Relaxed structures: Ga4AlP4As

In Ga4AlP4As, every Al atom was replaced by In or Sb. Each began in the structure of Ga4AlP4As, and the atoms and the lattice relaxed within its symmetry.

Ga4AlP4As (R3m), relaxed in LDA (SIESTA):
{"group": "R3m", "cell": {"a": 3.865, "c": 47.333}, "sites": [["Al", "3a", 0, 0, 0.0007], ["As", "3a", 0, 0, 0.2497], ["Ga", "3a", 0, 0, 0.1983], ["Ga", "3a", 0, 0, 0.4002], ["Ga", "3a", 0, 0, 0.6016], ["Ga", "3a", 0, 0, 0.7992], ["P", "3a", 0, 0, 0.0505], ["P", "3a", 0, 0, 0.4497], ["P", "3a", 0, 0, 0.6512], ["P", "3a", 0, 0, 0.8488]]}

Ga4InP4As (R3m), relaxed in LDA (SIESTA):
{"group": "R3m", "cell": {"a": 3.92, "c": 48.163}, "sites": [["As", "3a", 0, 0, 0.7518], ["Ga", "3a", 0, 0, 0.1999], ["Ga", "3a", 0, 0, 0.4008], ["Ga", "3a", 0, 0, 0.5975], ["Ga", "3a", 0, 0, 0.8024], ["In", "3a", 0, 0, 0.9988], ["P", "3a", 0, 0, 0.1511], ["P", "3a", 0, 0, 0.3524], ["P", "3a", 0, 0, 0.5488], ["P", "3a", 0, 0, 0.9464]]}

Ga4SbP4As (R3m), unstable to distortion according to a learned potential, relaxed in LDA (SIESTA):
{"group": "R3m", "cell": {"a": 3.862, "c": 51.226}, "sites": [["As", "3a", 0, 0, 0.2443], ["Ga", "3a", 0, 0, 0.1962], ["Ga", "3a", 0, 0, 0.4078], ["Ga", "3a", 0, 0, 0.5945], ["Ga", "3a", 0, 0, 0.802], ["P", "3a", 0, 0, 0.0601], ["P", "3a", 0, 0, 0.4542], ["P", "3a", 0, 0, 0.6408], ["P", "3a", 0, 0, 0.8483], ["Sb", "3a", 0, 0, 0.0018]]}

Ga4SbP4As (R3m), held on the lattice of Ga4AlP4As, relaxed in PBEsol (VASP):
{"group": "R3m", "cell": {"a": 3.881, "c": 47.515}, "sites": [["As", "3a", 0, 0, 0.7545], ["Ga", "3a", 0, 0, 0.1992], ["Ga", "3a", 0, 0, 0.4058], ["Ga", "3a", 0, 0, 0.594], ["Ga", "3a", 0, 0, 0.8045], ["P", "3a", 0, 0, 0.151], ["P", "3a", 0, 0, 0.3579], ["P", "3a", 0, 0, 0.5459], ["P", "3a", 0, 0, 0.9399], ["Sb", "3a", 0, 0, 0.9974]]}

Ga4SbP4As (R3m), held on the lattice of Ga4AlP4As, relaxed in LDA (SIESTA):
{"group": "R3m", "cell": {"a": 3.865, "c": 47.327}, "sites": [["As", "3a", 0, 0, 0.7547], ["Ga", "3a", 0, 0, 0.1992], ["Ga", "3a", 0, 0, 0.4059], ["Ga", "3a", 0, 0, 0.5938], ["Ga", "3a", 0, 0, 0.8046], ["P", "3a", 0, 0, 0.1511], ["P", "3a", 0, 0, 0.358], ["P", "3a", 0, 0, 0.5458], ["P", "3a", 0, 0, 0.9397], ["Sb", "3a", 0, 0, 0.9972]]}
